Relaxed structures from a DFT study of Rh on Ge's site in GeTe (R3m)

They can include metastable forms and reference structures, such as a clean host or a free molecule. Learned potentials proposed many of the starting structures, and made any amorphous part.

A periodic cell (Ge24RhTe25, charge -3), relaxed in DD-RSH-CAM:
50
Lattice="0 0 -10.8076 10.4285 6.0209 -3.6025 0 -12.0418 -3.6025" pbc="T T T"
Te 8.354 -7.206 -16.519
Te 10.317 -3.566 -16.483
Ge 6.4 -8.33 -14.684
Ge 8.259 -4.879 -14.593
Ge 10.316 -1.354 -14.624
Rh 2.338 -10.599 -13.696
Te 4.109 -2.427 -13.002
Te 8.308 -2.419 -12.953
Te 10.347 -6.051 -12.924
Te 2.115 -6.019 -12.908
Te 6.243 -5.993 -12.936
Te 6.209 1.208 -12.918
Te 10.401 1.217 -12.917
Te 4.431 -9.478 -12.75
Ge 2.058 -10.806 -11.144
Ge 8.32 -7.221 -11.026
Ge 10.28 -3.684 -10.97
Ge 4.091 -0.037 -10.96
Ge 10.307 3.564 -10.979
Ge 4.097 -7.288 -10.891
Ge 1.974 -3.666 -10.901
Ge 6.225 -3.661 -10.857
Ge 8.267 -0.056 -10.94
Te 10.371 -1.234 -9.391
Te 2.06 -8.431 -9.33
Te 6.25 -8.418 -9.257
Te 4.188 -4.794 -9.272
Te 8.29 -4.806 -9.349
Te 2.075 -1.277 -9.313
Te 6.266 -1.16 -9.292
Te 8.348 2.398 -9.343
Ge 1.978 -6.082 -7.364
Ge 3.993 -2.426 -7.415
Ge 4.032 -9.707 -7.326
Ge 6.167 -6.107 -7.293
Ge 8.224 -2.44 -7.306
Ge 6.148 1.176 -7.268
Ge 10.366 1.224 -7.264
Te 1.961 -10.9 -5.772
Te 2.05 -3.619 -5.75
Te 4.145 -7.256 -5.716
Te 6.235 -3.619 -5.724
Te 4.141 -0.006 -5.724
Te 8.37 0.02 -5.674
Te 10.403 3.571 -5.745
Ge 2.046 -8.379 -3.81
Ge 1.942 -1.282 -3.752
Ge 6.132 -1.234 -3.775
Ge 4.088 -4.82 -3.728
Ge 8.198 2.386 -3.678

A periodic cell (Ge24RhTe25, charge -1, net moment 2 μB), relaxed in DD-RSH-CAM:
50
Lattice="0 0 -10.8076 10.4285 6.0209 -3.6025 0 -12.0418 -3.6025" pbc="T T T"
Ge 10.391 -1.319 -14.626
Ge 8.218 -4.822 -14.532
Te 0.043 -9.554 -12.997
Te 2.138 -6.001 -12.957
Te 4.218 -2.394 -12.965
Te 8.383 -2.427 -12.997
Te 6.28 1.214 -12.987
Te 8.272 4.776 -12.982
Te 6.276 -6.023 -12.948
Rh 10.425 6.015 -11.812
Ge 6.349 3.665 -11.018
Ge 4.154 -7.261 -10.902
Ge 2.029 -3.619 -10.94
Ge 6.291 -3.648 -10.877
Ge 10.405 -3.604 -10.903
Ge 4.141 0.023 -10.928
Ge 8.33 -0.018 -10.896
Ge 10.361 3.506 -10.927
Te 0.036 -4.769 -9.36
Te 4.193 -4.821 -9.372
Te 8.359 -4.785 -9.368
Te 2.177 -1.207 -9.396
Te 6.3 -1.168 -9.353
Te 4.173 2.41 -9.352
Te 2.087 -8.401 -9.349
Te 8.35 2.425 -9.345
Ge 4.054 -2.384 -7.422
Ge 2.046 -6.024 -7.326
Ge 6.21 -6.031 -7.338
Ge 8.309 -2.457 -7.338
Ge 6.218 1.206 -7.299
Ge 2.166 1.251 -7.303
Ge 10.414 1.251 -7.276
Ge 8.346 4.818 -7.344
Te 0.036 -7.19 -5.759
Te 4.188 -7.21 -5.784
Te 2.09 -3.567 -5.793
Te 6.315 -3.606 -5.757
Te 8.35 0.019 -5.771
Te 4.196 -0.012 -5.748
Te 6.288 3.629 -5.738
Te 0.06 0.035 -5.51
Ge 2.089 -8.47 -3.723
Ge 4.15 -4.821 -3.692
Ge 2.081 -1.229 -3.699
Ge 6.235 -1.236 -3.723
Ge 4.112 2.374 -3.71
Ge 8.311 2.371 -3.736
Te 0.035 -2.41 -2.164
Te 2.095 1.209 -2.13

A periodic cell (Ge24RhTe25, charge -1, net moment 2 μB), relaxed in HSE06:
50
Lattice="0 0 -10.8076 10.4285 6.0209 -3.6025 0 -12.0418 -3.6025" pbc="T T T"
Ge 10.391 -1.327 -14.622
Ge 8.235 -4.824 -14.527
Te 0.043 -9.571 -13.001
Te 2.136 -5.996 -12.972
Te 6.282 -6.024 -12.969
Te 4.22 -2.393 -12.978
Te 8.386 -2.429 -13.016
Te 6.274 1.21 -13
Te 8.273 4.777 -12.995
Rh 10.418 6.012 -11.818
Ge 6.353 3.667 -11.013
Ge 4.156 -7.258 -10.892
Ge 2.032 -3.616 -10.913
Ge 6.287 -3.65 -10.868
Ge 10.407 -3.608 -10.892
Ge 4.137 0.023 -10.9
Ge 8.332 -0.016 -10.882
Ge 10.369 3.522 -10.924
Te 2.087 -8.399 -9.37
Te 0.036 -4.765 -9.372
Te 4.198 -4.818 -9.385
Te 8.357 -4.783 -9.386
Te 2.162 -1.2 -9.4
Te 6.305 -1.173 -9.37
Te 4.167 2.406 -9.364
Te 8.353 2.432 -9.366
Ge 4.047 -2.38 -7.419
Ge 2.046 -6.024 -7.312
Ge 6.211 -6.032 -7.312
Ge 8.313 -2.456 -7.31
Ge 2.147 1.239 -7.287
Ge 6.221 1.207 -7.29
Ge 10.412 1.248 -7.266
Ge 8.342 4.815 -7.325
Te 0.036 -7.191 -5.774
Te 4.185 -7.213 -5.794
Te 2.09 -3.563 -5.811
Te 6.32 -3.606 -5.769
Te 4.197 -0.014 -5.768
Te 8.354 0.023 -5.783
Te 6.283 3.628 -5.75
Te 0.055 0.033 -5.514
Ge 2.088 -8.473 -3.695
Ge 4.153 -4.819 -3.677
Ge 2.079 -1.225 -3.687
Ge 6.234 -1.238 -3.709
Ge 4.113 2.374 -3.694
Ge 8.309 2.375 -3.71
Te 0.036 -2.413 -2.182
Te 2.099 1.212 -2.144
